Zr2PdAu (P4/mmm)

The starting structure is a calculated one from the Alexandria database (agm001233474).

Structure relaxed by PBEsol in our DFT code. Relaxed separately: the machine-learned potential PET-MAD-S 1.6.

Computing times, on virtual CPUs of a shared AMD EPYC server
Method | k-points | One run
PBEsol (our DFT code) | 9×9×9 | 19 s on 1 CPU
r2SCAN (our DFT code) | 9×9×9 | 48 s on 1 CPU
MS-PBEl (VASP) | 9×9×9 | not given
HSE06 (our DFT code) | 7×7×7 | 48 s on 2 CPUs
PET-MAD-S 1.6 | n/a | under 1 s on 1 CPU
PBEsol+DMFT (w2dynamics) | 14×12×12 | not given
One run is the wall time to compute the 4-atom cell from scratch, at fixed geometry with those k-points, plus any analysis of its bands, orbitals and charges, which differs between methods. DMFT's k-points and times are for primitive cells, which can have fewer atoms, and one run covers its bands and all the iterations of its loop.

The plasma energy is the unscreened one, from the bands' slopes on the Fermi surface, which was sampled on a fine grid of its own, and not on the k-mesh. It is not the plasmon's energy, which is shifted by transitions between bands. Among metals that have been measured, Drude fits to optical data mostly come within 10% of such values for simple and noble metals. They are up to about 40% lower for transition metals and their compounds, and lower still for strongly correlated ones. The mean over directions is a root mean square. Spin-orbit coupling can matter with Au: in tests on metals with 5d elements, it lowered the plasma energy by 5% typically and 17% at most. The resistivity is only the part that phonons cause in a perfect, ordered crystal, by the Boltzmann equation with harmonic phonons and no thermal expansion. In tests, half of 74 compounds measured 1.1 to 2 times r2SCAN's value, or 1.2 to 2.1 times PBEsol's, in part from their defects. A quarter measured more, carbides often several times as much, and a few about a third less than was computed. Spin-orbit coupling is left out, and can matter with Au: in tests with Ta, W, Re, Ir and Pt, leaving it out put the resistivity 4 to 36% low. The mean over directions is the inverse of the mean conductivity, and is near a polycrystal's value.

Tetragonal, P4/mmm (No. 123), with a = 4.276 Å, c = 3.998 Å
Zr 2e (0, 1/2, 1/2)
Pd 1a (0, 0, 0)
Au 1c (1/2, 1/2, 0)

Property | PBEsol | PET-MAD-S 1.6
Formation energy (eV/atom) | −0.577 | −0.556
Volume per atom (Å³) | 18.28 | 19.09
Resistivity from phonons at 300 K (mean over directions), in μΩ cm | 21.4 | n/a
Drude plasma energy (mean over directions), in eV | 6.69 | n/a

It has no band gap in PBEsol, and the states at the Fermi level are mainly Zr d. It has none in HSE06 either. GAM in the program VASP disagrees on the formation energy, giving −0.316 eV/atom. Dynamical mean-field theory (PBEsol+DMFT in w2dynamics; U = 5.1 eV and J = 0.7 eV on Pd d) describes the paramagnet at 600 K. Such results depend on U and J. The paramagnet is a Fermi liquid. It has a mass enhancement of 1.0 and no large unscreened d moment.

At 0 K, PBEsol finds no imaginary vibration in a supercell of 108 atoms, though r2SCAN in our DFT code finds almost no stiffness against one strain.